Relaxed structures: MgCd2STe2

One point defect at a time was put into MgCd2STe2: Cd vacancy; Te-on-Cd antisite; H interstitial. The perfect cell has 30 atoms. Its lattice was held, and the atoms relaxed.

MgCd2STe2 (I-4m2), relaxed in PBE:
{"group": "I-4m2", "cell": {"a": 4.498, "c": 18.962}, "sites": [["Cd", "4e", 0, 0, 0.3212], ["Mg", "2a", 0, 0, 0], ["S", "2d", 0, 0.5, 0.75], ["Te", "4f", 0, 0.5, 0.0876]]}

A neutral Cd vacancy in MgCd2STe2 (I-4m2), 30-atom cell, relaxed in PBE:
29
Lattice="-8.9969 4.4984 0 4.4984 8.9969 0 2.2492 -6.7477 -9.4811" pbc="T T T"
Mg 2.338 -2.126 -9.472
Mg 6.659 2.126 -9.472
Mg -2.249 -2.249 -9.45
Mg 2.271 2.11 -9.435
Mg -2.271 2.389 -9.435
Te 2.249 -4.498 -7.975
Te -2.295 0.039 -7.843
Te 2.295 4.459 -7.843
Te 2.165 -0.019 -7.676
Te -2.165 4.518 -7.676
Cd -4.567 -0.173 -6.115
Cd -4.498 4.498 -6.101
Cd 4.567 4.672 -6.115
Cd -0.12 -0.197 -6.007
Cd 0.12 4.696 -6.007
S -4.476 2.192 -4.783
S 0 2.249 -4.811
S -4.521 6.805 -4.783
S 0.087 -2.29 -4.617
S -0.087 6.788 -4.617
Cd 2.244 2.012 -3.654
Cd -2.244 2.486 -3.654
Cd -6.7 2.244 -3.391
Cd -2.297 6.752 -3.391
Te 2.276 5.33 -1.67
Te 2.223 8.166 -1.67
Te -2.229 4.431 -1.633
Te -6.768 4.566 -1.633
Te -2.249 8.997 -1.601

A neutral Te-on-Cd antisite in MgCd2STe2 (I-4m2), 30-atom cell, spin-polarized, relaxed in PBE:
30
Lattice="-8.9969 4.4984 0 4.4984 8.9969 0 2.2492 -6.7477 -9.4811" pbc="T T T"
Mg -2.249 -2.249 -9.397
Mg -2.294 2.234 -9.444
Mg 2.294 2.264 -9.444
Te 2.249 -4.498 -7.898
Te 2.29 0.009 -7.815
Te -2.29 4.489 -7.815
Te -2.238 0.001 -7.748
Te 2.238 4.498 -7.748
Cd -4.56 0.036 -6.111
Cd 0.067 0.045 -6.086
Cd -0.067 4.453 -6.086
Cd 4.56 4.462 -6.111
Cd -4.498 4.498 -6.041
S 0.346 -2.254 -4.799
S -0.346 6.753 -4.799
S -4.424 2.242 -4.716
S 0 2.249 -4.695
S -4.573 6.755 -4.716
Te 2.249 6.748 -4.184
Cd -6.556 2.249 -3.258
Cd -2.216 2.189 -3.316
Cd 2.216 2.31 -3.316
Cd -2.441 6.748 -3.258
Te 2.251 4.594 -1.669
Te 2.248 8.901 -1.669
Te -6.715 4.533 -1.609
Te -2.282 4.464 -1.609
Te -2.249 8.997 -1.558
Mg 0.008 4.536 -0.021
Mg 4.491 8.96 -0.021

A neutral H interstitial in MgCd2STe2 (I-4m2), 30-atom cell, relaxed in PBE:
31
Lattice="-8.9969 4.4984 0 4.4984 8.9969 0 2.2492 -6.7477 -9.4811" pbc="T T T"
Mg 2.217 2.196 -9.462
Te 2.227 -4.498 -7.862
Te -2.288 0.032 -7.904
Te -2.268 4.504 -7.858
Te 2.195 4.5 -7.902
Te 2.248 -0.044 -7.82
Cd -0.045 0.161 -6.195
Cd 4.45 4.362 -6.2
Cd -4.514 -0.031 -6.141
Cd -4.493 4.507 -6.099
Cd -0.021 4.5 -6.135
S -0.45 -2.232 -4.965
S -4.292 2.225 -4.834
S 0.05 2.289 -4.77
S -4.521 6.73 -4.766
S -0.125 6.739 -4.816
H 0.465 -2.227 -3.959
Cd -2.119 2.249 -3.399
Cd 2.27 2.274 -3.438
Cd -2.303 6.714 -3.44
Cd 1.94 6.761 -3.328
Cd -5.985 2.232 -3.016
Te -6.788 4.538 -1.674
Te -2.282 4.496 -1.677
Te 2.194 4.496 -1.675
Te -2.28 8.935 -1.655
Te 2.207 9.009 -1.652
Mg -4.521 4.525 -0.029
Mg -0.05 4.49 -0.024
Mg -4.563 9.047 -0.035
Mg 4.454 8.98 -0.004
